Computed properties of Hg7S5Se2 (I-4m2)

This crystal was modelled from Cd7S5Se2 (I-4m2; itself made from CdS by substitution) by replacing Cd by Hg.

Method
We optimised the atoms and lattice with plane-wave PBEsol in Quantum ESPRESSO, keeping the symmetry. We then ran the hybrid HSE06 (VASP) on the result. For comparison we relaxed it with the machine-learned potential PET-MAD-S 1.6+D3(BJ).

Computing times, on virtual CPUs of a shared server
Method | k-points | One run
PBEsol (Quantum ESPRESSO) | 6×6×6 | 3.7 min on 8 CPUs
HSE06 (VASP) | 3×3×3 | not given
PET-MAD-S 1.6+D3(BJ) | n/a | under 1 s on 1 CPU
One run is the wall time to compute the 14-atom cell from scratch, at fixed geometry with those k-points, plus any analysis of its bands, orbitals and charges, which differs between methods.

Spin-orbit coupling is left out of the properties listed below, though the crystal holds Hg. The formation energy's elemental references include the S8 molecule.

Structure
The crystal is tetragonal (I-4m2). Its primitive cell in POSCAR format:
Hg7S5Se2
1.0
0 -2.9829 2.9829
0 2.9829 2.9829
-20.7895 -2.9829 0
S Se Hg
5 2 7
Direct
0.0346 0.4654 0.9308
0.4654 0.0346 0.0692
0.8961 0.6039 0.2078
0.75 0.75 0.5
0.6039 0.8961 0.7922
0.3231 0.1769 0.3538
0.1769 0.3231 0.6462
0.6386 0.3614 0.7229
0.0692 0.9308 0.8616
0.5 0.5 0
0.9308 0.0692 0.1384
0.3614 0.6386 0.2771
0.7847 0.2153 0.4305
0.2153 0.7847 0.5695

Properties
Property | PBEsol | HSE06 | PET-MAD-S 1.6+D3(BJ)
Band gap (eV) | 0.00 | 0.20 | n/a
Formation energy (eV/atom) | −0.180 | n/a | −0.258
Volume per atom (Å³) | 26.43 | n/a | 26.70
Bulk modulus (GPa) | n/a | n/a | 54

It has no band gap in PBEsol.

Stability
At 0 K, local-orbital PBE+D3 in the program SIESTA finds a vibration that is very soft or unstable.